Relaxed structures: SnMgSTe

Biaxial strain was applied to SnMgSTe in the (0001) plane. Positive strain is tensile. Indices refer to the conventional cell of the ordered crystal (R3m). The atoms and the rest of the lattice relaxed, so that the only stress is the imposed one.

SnMgSTe (R3m), -0.5% biaxial strain in the (0001) plane, relaxed in r2SCAN+rVV10 (VASP):
{"group": "R3m", "cell": {"a": 4.079, "c": 21.124}, "sites": [["Mg", "3a", 0, 0, 0.4822], ["S", "3a", 0, 0, 0.7675], ["Sn", "3a", 0, 0, 0.0031], ["Te", "3a", 0, 0, 0.2473]]}

SnMgSTe (R3m), -0.5% biaxial strain in the (0001) plane, relaxed in rev-vdW-DF2 (VASP):
{"group": "R3m", "cell": {"a": 4.093, "c": 21.0}, "sites": [["Mg", "3a", 0, 0, 0.5163], ["S", "3a", 0, 0, 0.234], ["Sn", "3a", 0, 0, 0.9957], ["Te", "3a", 0, 0, 0.7541]]}

SnMgSTe (R3m), -1% biaxial strain in the (0001) plane, relaxed in r2SCAN+rVV10 (VASP):
{"group": "R3m", "cell": {"a": 4.059, "c": 21.252}, "sites": [["Mg", "3a", 0, 0, 0.4821], ["S", "3a", 0, 0, 0.7677], ["Sn", "3a", 0, 0, 0.0029], ["Te", "3a", 0, 0, 0.2473]]}

SnMgSTe (R3m), -1% biaxial strain in the (0001) plane, relaxed in rev-vdW-DF2 (VASP):
{"group": "R3m", "cell": {"a": 4.072, "c": 21.113}, "sites": [["Mg", "3a", 0, 0, 0.5162], ["S", "3a", 0, 0, 0.2338], ["Sn", "3a", 0, 0, 0.9959], ["Te", "3a", 0, 0, 0.7541]]}

SnMgSTe (R3m), -1.5% biaxial strain in the (0001) plane, relaxed in r2SCAN+rVV10 (VASP):
{"group": "R3m", "cell": {"a": 4.038, "c": 21.379}, "sites": [["Mg", "3a", 0, 0, 0.5179], ["S", "3a", 0, 0, 0.2321], ["Sn", "3a", 0, 0, 0.9973], ["Te", "3a", 0, 0, 0.7527]]}

SnMgSTe (R3m), -1.5% biaxial strain in the (0001) plane, relaxed in rev-vdW-DF2 (VASP):
{"group": "R3m", "cell": {"a": 4.052, "c": 21.223}, "sites": [["Mg", "3a", 0, 0, 0.4838], ["S", "3a", 0, 0, 0.7663], ["Sn", "3a", 0, 0, 0.004], ["Te", "3a", 0, 0, 0.2459]]}

SnMgSTe (R3m), -1.5% biaxial strain in the (0001) plane, other dimensions held, relaxed in r2SCAN+rVV10 (VASP):
{"group": "R3m", "cell": {"a": 4.038, "c": 20.99}, "sites": [["Mg", "3a", 0, 0, 0.5162], ["S", "3a", 0, 0, 0.2339], ["Sn", "3a", 0, 0, 0.996], ["Te", "3a", 0, 0, 0.7538]]}

SnMgSTe (R3m), -1.5% biaxial strain in the (0001) plane, other dimensions held, relaxed in rev-vdW-DF2 (VASP):
{"group": "R3m", "cell": {"a": 4.052, "c": 20.886}, "sites": [["Mg", "3a", 0, 0, 0.4848], ["S", "3a", 0, 0, 0.7651], ["Sn", "3a", 0, 0, 0.0049], ["Te", "3a", 0, 0, 0.2451]]}
